Tetragonal Rb4TeHI from first principles

Rb4TeHI was modelled from Cs4TeHI (I4mm) by replacing Cs by Rb.

Our DFT code relaxed the cell in HSE06, with our DFT code's soft PAW datasets, plane waves to 420 eV, Gaussian smearing of 0.02 eV. A copy was also relaxed with r2SCAN (our DFT code) and the machine-learned potential PET-MAD-S 1.6+D3(BJ).

Computing times, on virtual CPUs of a shared AMD EPYC server
Method | k-points | One run
HSE06 (our DFT code) | 5×5×5 | 52 s on 4 CPUs
r2SCAN (our DFT code) | 5×5×5 | 52 s on 1 CPU
r2SCAN+D3(BJ) (GPAW) | 5×5×5 | not given
rMGGAC (VASP) | 5×5×5 | not given
DD-PBE0 (VASP) | 3×3×3 | not given
PET-MAD-S 1.6+D3(BJ) | n/a | under 1 s on 1 CPU
One run is the wall time to compute the 7-atom cell from scratch, at fixed geometry with those k-points, plus any analysis of its bands, orbitals and charges, which differs between methods. One run of DD-PBE0 (VASP) leaves out the run for its permittivity.

Spin-orbit coupling is left out of the properties listed below, though the crystal holds I and Te. The formation energy's elemental references include the I2 molecule.

Property | Method and value
Band gap (eV) | HSE06 gives 2.89, r2SCAN gives 2.59
Formation energy (eV/atom) | HSE06 gives −1.010, r2SCAN gives −1.120, PET-MAD-S 1.6+D3(BJ) gives −1.149
Volume per atom (Å³) | HSE06 gives 41.74, r2SCAN gives 41.19, PET-MAD-S 1.6+D3(BJ) gives 39.38
Bulk modulus (GPa) | PET-MAD-S 1.6+D3(BJ) gives 13
Harmonic-mean electron mass (m_e) | r2SCAN gives 0.515

In HSE06 the gap is direct. The hybrid DD-PBE0 in the program VASP disagrees on the band gap, giving 4.00 eV.

At 0 K, HSE06 finds no imaginary vibration at the zone centre.

The crystal is tetragonal (I4mm). Its primitive cell in extended XYZ format, in Å:
7
Lattice="0 -5.5176 0 -5.5176 0 0 2.7588 -2.7588 -9.5972" pbc="T T T"
H -2.759 -2.759 -5.852
Te 0 -5.518 -8.898
I 0 -5.518 -3.676
Rb -2.759 -2.759 -9.576
Rb -2.759 -2.759 -2.9
Rb -2.759 -5.518 -6.453
Rb 0 -2.759 -6.453